Relaxed structures: NaHTeO4

In NaHTeO4, one Na atom in 4 was replaced by Li or Hg. All runs used one cell of 28 atoms, in which the atoms and the lattice relaxed.

NaHTeO4 (P21/c), relaxed in PBE (VASP):
{"group": "P2_1/c", "cell": {"a": 5.573, "b": 8.393, "c": 9.427, "beta": 109.18}, "sites": [["H", "4e", 0.3742, 0.5325, 0.641], ["Na", "4e", 0.0154, 0.0047, 0.7057], ["O", "4e", 0.232, 0.0941, 0.5371], ["O", "4e", 0.2397, 0.7474, 0.3183], ["O", "4e", 0.2709, 0.0665, 0.1477], ["O", "4e", 0.3974, 0.1419, 0.8761], ["Te", "4e", 0.4287, 0.228, 0.062]]}

Hg substituting for Na in NaHTeO4 (P21/c), 1 in 4, relaxed in PBE (VASP):
28
Lattice="5.6105 -0.0387 0.245 -0.0582 8.3963 -0.0195 2.0662 -0.0346 9.0088" pbc="T T T"
O 1.122 4.941 0.369
Te 2.133 6.431 0.66
H 1.606 0.237 1.328
O 2.89 1.202 1.265
O 0.946 7.802 1.333
O 3.57 6.295 1.789
Na 4.928 4.208 2.049
Na 4.49 0.009 2.783
O 5.801 2.072 3.071
O 2.832 3.64 3.252
H 2.231 4.468 3.28
O 0.881 5.384 3.364
Te 1.638 2.275 3.94
O 2.654 0.757 4.226
O 4.965 7.564 4.973
Te 6.006 6.061 5.253
O 6.772 2.938 5.83
H 5.419 3.864 5.934
O 4.822 4.692 5.979
O 1.855 6.307 6.156
Hg 3.156 8.322 6.415
Na 2.668 4.112 7.182
O 3.999 1.965 7.437
O 6.676 0.507 7.953
O 4.701 7.126 8.02
H 6.034 8.063 7.96
Te 5.442 1.875 8.624
O 6.422 3.404 8.854
